Relaxed structures: HgZnS2

Films of HgZnS2 with (10-10) faces were cut to different thicknesses. Each has the bulk's composition, and bare surfaces. Indices refer to the conventional cell of the ordered crystal (P63mc). The in-plane lattice was held at the bulk's, and all atoms relaxed.

The (10-10) surface of HgZnS2 (P63mc), 3.4 Å film, relaxed in r2SCAN:
8
Lattice="3.9679 0 0 0 13.2633 0 0 0 15.2773" pbc="T T F"
S 0 12.009 6.353
Hg 1.984 0.161 6.814
S 1.984 2.583 7.09
Zn 0 10.116 7.546
Zn 0 3.484 7.731
S 1.984 9.214 8.187
Hg 1.984 6.793 8.463
S 0 5.378 8.924

The (10-10) surface of HgZnS2 (P63mc), 3.4 Å film, relaxed in PBEsol:
8
Lattice="3.9428 0 0 0 13.1387 0 0 0 15.2773" pbc="T T F"
S 0 11.891 6.35
Hg 1.971 0.155 6.803
S 1.971 2.566 7.032
Zn 0 10.022 7.572
Zn 0 3.453 7.705
S 1.971 9.135 8.246
Hg 1.971 6.725 8.474
S 0 5.322 8.927

The (10-10) surface of HgZnS2 (P63mc), 6.8 Å film, relaxed in r2SCAN:
16
Lattice="3.9679 0 0 0 13.2633 0 0 0 18.6933" pbc="T T F"
S 0 12.146 6.077
Hg 1.984 0.142 6.994
Zn 0 10.25 7.191
S 1.984 2.532 7.53
S 1.984 9.204 7.774
Hg 1.984 6.783 8.254
Zn 0 3.176 8.487
S 0 5.505 8.887
S 1.984 12.136 9.807
Zn 1.984 9.807 10.206
Hg 0 0.151 10.44
S 0 2.572 10.919
S 0 9.164 11.163
Zn 1.984 3.618 11.502
Hg 0 6.774 11.7
S 1.984 5.514 12.616

The (10-10) surface of HgZnS2 (P63mc), 6.8 Å film, relaxed in PBEsol:
16
Lattice="3.9428 0 0 0 13.1387 0 0 0 18.6933" pbc="T T F"
S 0 12.057 6.099
Hg 1.971 0.127 7.065
Zn 0 10.158 7.192
S 1.971 2.521 7.543
S 1.971 9.109 7.77
Hg 1.971 6.712 8.272
Zn 0 3.129 8.526
S 0 5.457 8.93
S 1.971 12.026 9.763
Zn 1.971 9.699 10.167
Hg 0 0.143 10.421
S 0 2.539 10.924
S 0 9.09 11.151
Zn 1.971 3.589 11.501
Hg 0 6.696 11.628
S 1.971 5.488 12.595

The (10-10) surface of HgZnS2 (P63mc), 10.2 Å film, relaxed in r2SCAN:
24
Lattice="3.9679 0 0 0 13.2633 0 0 0 22.1092" pbc="T T F"
S 0 12.224 6.042
Hg 1.984 0.194 7.04
Zn 0 10.337 7.147
S 1.984 2.565 7.653
S 1.984 9.254 7.742
Hg 1.984 6.821 8.143
Zn 0 3.019 8.721
S 0 5.505 8.737
S 1.984 12.242 9.712
Zn 1.984 9.983 10.11
Hg 0 13.212 10.898
S 0 9.145 11.049
S 0 2.514 11.061
Hg 0 6.58 11.211
Zn 1.984 3.352 12
S 1.984 5.61 12.397
Zn 0 9.651 13.388
S 0 12.136 13.372
Hg 1.984 0.19 13.966
S 1.984 2.622 14.367
S 1.984 9.197 14.456
Zn 0 3.705 14.963
Hg 1.984 6.826 15.069
S 0 5.593 16.067

The (10-10) surface of HgZnS2 (P63mc), 10.2 Å film, relaxed in PBEsol:
24
Lattice="3.9428 0 0 0 13.1387 0 0 0 22.1092" pbc="T T F"
S 0 12.137 6.085
Hg 1.971 0.174 7.126
Zn 0 10.246 7.172
S 1.971 2.551 7.674
S 1.971 9.167 7.762
Hg 1.971 6.758 8.168
S 0 5.443 8.745
Zn 0 2.967 8.757
S 1.971 12.151 9.721
Zn 1.971 9.893 10.102
Hg 0 13.071 10.942
S 0 9.055 11.035
S 0 2.486 11.074
Hg 0 6.502 11.167
Zn 1.971 3.324 12.007
S 1.971 5.581 12.388
Zn 0 9.536 13.352
S 0 12.012 13.364
Hg 1.971 0.189 13.941
S 1.971 2.598 14.347
S 1.971 9.12 14.435
Zn 0 3.677 14.937
Hg 1.971 6.743 14.984
S 0 5.567 16.024
